Computed properties of TiTaRu2Ga4 (P4mm)

This crystal was built from TiTaCo2Al4 (P4mm; itself made from TiTaAl6 by substitution) by replacing Co by Ru, then replacing Al by Ga.

Structure relaxed by r2SCAN in the program VASP. Also run on that structure: the hybrid HSE06 (VASP). Relaxed separately: PBEsol (Quantum ESPRESSO) and the machine-learned potential PET-OMat-S.

Computing times, on virtual CPUs of a shared Intel Xeon server
Method | k-points | One run
r2SCAN (VASP) | 9×9×5 | not given
r2SCAN (GPAW) | 9×9×5 | 2.6 min on 4 CPUs
PBEsol (Quantum ESPRESSO) | 9×9×5 | not given
LAK (VASP) | 9×9×5 | not given
r2SCAN-L (VASP) | 9×9×5 | not given
HSE06 (VASP) | 8×8×4 | not given
PET-OMat-S | n/a | under 1 s on 1 CPU
One run is the wall time to compute the 8-atom cell from scratch, at fixed geometry with those k-points, plus any analysis of its bands, orbitals and charges, which differs between methods. HSE06 (VASP) takes its exact exchange from every second k-point along each axis.

HSE06 tends to make a metal's bands too wide and its moments too large, so a GGA is often nearer to measurement. The density of states is a broadened average over interpolated bands, and can be 20% or more from the value at the Fermi level itself. The k-mesh alone can make changes of about 3% in the density of states, so its trend here is hardly resolved.

data_TiTaRu2Ga4
_symmetry_space_group_name_H-M 'P4mm'
_symmetry_Int_Tables_number 99
_cell_length_a 3.977
_cell_length_b 3.977
_cell_length_c 7.987
_cell_angle_alpha 90
_cell_angle_beta 90
_cell_angle_gamma 90
loop_
_atom_site_label
_atom_site_fract_x
_atom_site_fract_y
_atom_site_fract_z
Ga1 0.5 0.5 0.0418
Ga2 0 0 0.4614
Ga3 0 0.5 0.7486
Ti1 0.5 0.5 0.4689
Ru1 0 0.5 0.251
Ta1 0 0 0.0288

Property | Method and value
Formation energy (eV/atom) | r2SCAN gives −0.287, PBEsol gives −0.287, PET-OMat-S gives −0.290
Volume per atom (Å³) | r2SCAN gives 15.79, PBEsol gives 15.47, PET-OMat-S gives 16.07
Bulk modulus (GPa) | PET-OMat-S gives 114
Density of states at E_F (states/eV per atom) | r2SCAN gives 0.64, HSE06 gives 0.53, PBEsol gives 0.68

It has no band gap in r2SCAN. It has none in HSE06 either.

At 0 K, PET-OMat-S finds no imaginary vibration in a supercell of 32 atoms.